Crystal record: Zr3Ti3Sn2 (P-6m2)

This crystal was built from Ti3Sn (P63/mmc) by making a 1 + 1 superlattice of Ti and Zr (0001) planes.

How was it computed?
VASP relaxed the cell in r2SCAN, with PBE PAW potentials (Ti_sv, Zr_sv, Sn_d), a 450 eV cutoff, Gaussian smearing of 0.1 eV. That geometry also served for the hybrid HSE06 (VASP). A copy was also relaxed with PBEsol (GPAW) and the machine-learned potential MACE-MPA-0.

Computing times, on virtual CPUs of a shared Intel Xeon server
Method | k-points | One run
r2SCAN (VASP) | 8×7×7 | not given
PBEsol (GPAW) | 8×7×7 | 4 min on 2 CPUs
SCAN (VASP) | 8×7×7 | not given
HSE06 (VASP) | 8×6×6 | not given
MACE-MPA-0 | n/a | under 1 s on 1 CPU
PBEsol+DMFT (w2dynamics) | 8×8×8 | not given
One run is the wall time to compute the 8-atom cell from scratch, at fixed geometry with those k-points, plus any analysis of its bands, orbitals and charges, which differs between methods. HSE06 (VASP) takes its exact exchange from every second k-point along each axis. DMFT's k-points and times are for primitive cells, which can have fewer atoms, and one run covers its bands and all the iterations of its loop.

Optical values are for the mean permittivity over polarisations, from direct transitions, broadened by 0.1 eV or more, and lack excitons, local fields and phonons. They have a k-mesh of their own (12×10×10), which can leave them a few per cent off. Free electrons have Gaussian fillings of 0.2 eV here, and an assumed damping of 0.1 eV. In tests on known metals, the reflectance of orange or red light was typically 5 points off, but up to 30 in coloured ones such as copper and gold. In tests on known crystals, the index and extinction at 193 nm were typically 0.1 off, and at times 0.6. HSE06 tends to make a metal's bands too wide and its moments too large, so a GGA is often nearer to measurement. The density of states is a broadened average over interpolated bands, and can be 20% or more from the value at the Fermi level itself.

Where are the atoms?
Hexagonal, P-6m2 (No. 187), with a = 6.130 Å, c = 4.971 Å
Zr 3j (0.3311, 0.1655, 0)
Ti 3k (0.1686, 0.3371, 1/2)
Sn 1c (1/3, 2/3, 0), 1f (2/3, 1/3, 1/2)

What does the calculation predict?
Property | Method and value
Formation energy (eV/atom) | r2SCAN gives −0.311, PBEsol gives −0.344, MACE-MPA-0 gives −0.300
Volume per atom (Å³) | r2SCAN gives 20.22, PBEsol gives 19.49, MACE-MPA-0 gives 20.04
Reflectance at 589 nm (%) | r2SCAN gives 55.4, PBEsol gives 53.4
Refractive index at 589 nm | r2SCAN gives 2.85, PBEsol gives 2.92
Extinction coefficient at 193 nm | r2SCAN gives 2.57, PBEsol gives 2.62
Density of states within 0.4 eV of E_F (states/eV per atom) | r2SCAN gives 1.03, HSE06 gives 0.72, PBEsol gives 1.13

It has no band gap in r2SCAN, and the states at the Fermi level are mainly Ti d and Zr d. It has none in HSE06 either. Dynamical mean-field theory (PBEsol+DMFT in w2dynamics; U = 3.7 eV and J = 0.57 eV on Ti d) describes the paramagnet at 600 K. Such results depend on U and J. The paramagnet is a Fermi liquid. It has a mass enhancement of 1.2 and no large unscreened d moment.

What is known of its stability?
At 0 K, MACE-MPA-0 finds almost no stiffness against one strain.